AuAg6 (R-3m)

The starting structure is a calculated one from the Alexandria database (agm005546972).

How was it computed?
Structure relaxed by r2SCAN in the program VASP. Relaxed separately: PBEsol (VASP), the machine-learned potential SevenNet-0 and SG4 (VASP).

Computing times, on virtual CPUs of a shared Intel Xeon server
Method | k-points | One run
r2SCAN (VASP) | 11×11×11 | not given
r2SCAN (GPAW) | 11×11×11 | 16 min on 8 CPUs
PBEsol (VASP) | 11×11×11 | not given
SG4 (VASP) | 11×11×11 | not given
SevenNet-0 | n/a | under 1 s on 1 CPU
One run is the wall time to compute the 7-atom cell from scratch, at fixed geometry with those k-points, plus any analysis of its bands, orbitals and charges, which differs between methods.

A machine-learned potential finds that this structure, once disturbed, distorts and gains at least 25 meV per atom. SG4 is a GGA for solids, built on the semiclassical atom's expansion to fourth order. The density of states is a broadened average over interpolated bands, and can be 20% or more from the value at the Fermi level itself.

Where are the atoms?
The crystal is trigonal (R-3m). Its primitive cell in POSCAR format:
AuAg6
1.0
-2.3132 4.0066 0
2.3132 4.0066 0
2.3132 -1.3356 -6.6
Ag Au
6 1
Direct
0.7148 0.1426 0.5722
0.2852 0.8574 0.4278
0.4293 0.2854 0.1439
0.5707 0.7146 0.8561
0.1422 0.4289 0.7132
0.8578 0.5711 0.2868
0 0 0

What does the calculation predict?
Property | Method and value
Formation energy (eV/atom) | r2SCAN gives −0.001, PBEsol gives 0.012, SevenNet-0 gives 0.006, SG4 gives 0.013
Volume per atom (Å³) | r2SCAN gives 17.48, PBEsol gives 16.77, SevenNet-0 gives 18.09, SG4 gives 16.78
Density of states at E_F (states/eV per atom) | r2SCAN gives 0.27, PBEsol gives 0.28, SG4 gives 0.28

It has no band gap in r2SCAN, and the states at the Fermi level are mainly Ag p and Ag d.

What is known of its stability?
At 0 K, SevenNet-0 finds almost no stiffness against one strain.